Relaxed structures: Ge2Si3

Shear strain was applied to Ge2Si3 between [11-20] and [0001]. The strain is the decrease of the right angle between them, in hundredths of a radian. Indices refer to the conventional cell of the ordered crystal (R3m). On the cubic axes of the simpler crystal in which Si and Ge aren't told apart, [0001] is of the type <111> and [11-20] is of the type <110>. Only the atoms relaxed in the strained cells.

Ge2Si3 (R3m), relaxed in PBE (VASP):
{"group": "R3m", "cell": {"a": 3.939, "c": 48.223}, "sites": [["Ge", "3a", 0, 0, 0.3002], ["Ge", "3a", 0, 0, 0.4994], ["Ge", "3a", 0, 0, 0.7006], ["Ge", "3a", 0, 0, 0.8998], ["Si", "3a", 0, 0, 0.1], ["Si", "3a", 0, 0, 0.1491], ["Si", "3a", 0, 0, 0.3504], ["Si", "3a", 0, 0, 0.5496], ["Si", "3a", 0, 0, 0.751], ["Si", "3a", 0, 0, 0.95]]}

Ge2Si3 (R3m), +1.2% shear strain between [11-20] and [0001], relaxed in PBE (VASP):
10
Lattice="1.9694 0.0118 3.4111 1.9694 0.0118 -3.4111 -1.873 16.0625 1.137" pbc="T T T"
Si 2.001 5.659 -1.137
Si 0.012 2.412 0
Ge 0.032 4.834 0
Si 0.068 12.008 0
Ge 0.089 14.437 0
Ge 1.982 1.61 1.137
Si 2.021 8.897 1.137
Si 2.037 11.262 1.137
Ge 0.051 8.068 2.274
Si 0.089 15.251 2.274

Ge2Si3 (R3m), +2.4% shear strain between [11-20] and [0001], relaxed in PBE (VASP):
10
Lattice="1.9694 0.0236 3.4111 1.9694 0.0236 -3.4111 -1.7766 16.0506 1.137" pbc="T T T"
Si 2.033 5.671 -1.137
Si 0.025 2.412 0
Ge 0.064 4.834 0
Si 0.137 12.008 0
Ge 0.178 14.437 0
Ge 1.994 1.622 1.137
Si 2.073 8.909 1.137
Si 2.106 11.274 1.137
Ge 0.103 8.068 2.275
Si 0.178 15.251 2.274

Ge2Si3 (R3m), +3.6% shear strain between [11-20] and [0001], relaxed in PBE (VASP):
10
Lattice="1.9694 0.0355 3.4111 1.9694 0.0355 -3.4111 -1.6802 16.0388 1.137" pbc="T T T"
Si 2.065 5.683 -1.137
Si 0.037 2.412 -0.001
Ge 0.096 4.834 0
Si 0.205 12.008 0
Ge 0.266 14.437 0
Ge 2.006 1.634 1.137
Si 2.125 8.921 1.137
Si 2.174 11.285 1.137
Ge 0.156 8.068 2.275
Si 0.266 15.251 2.274
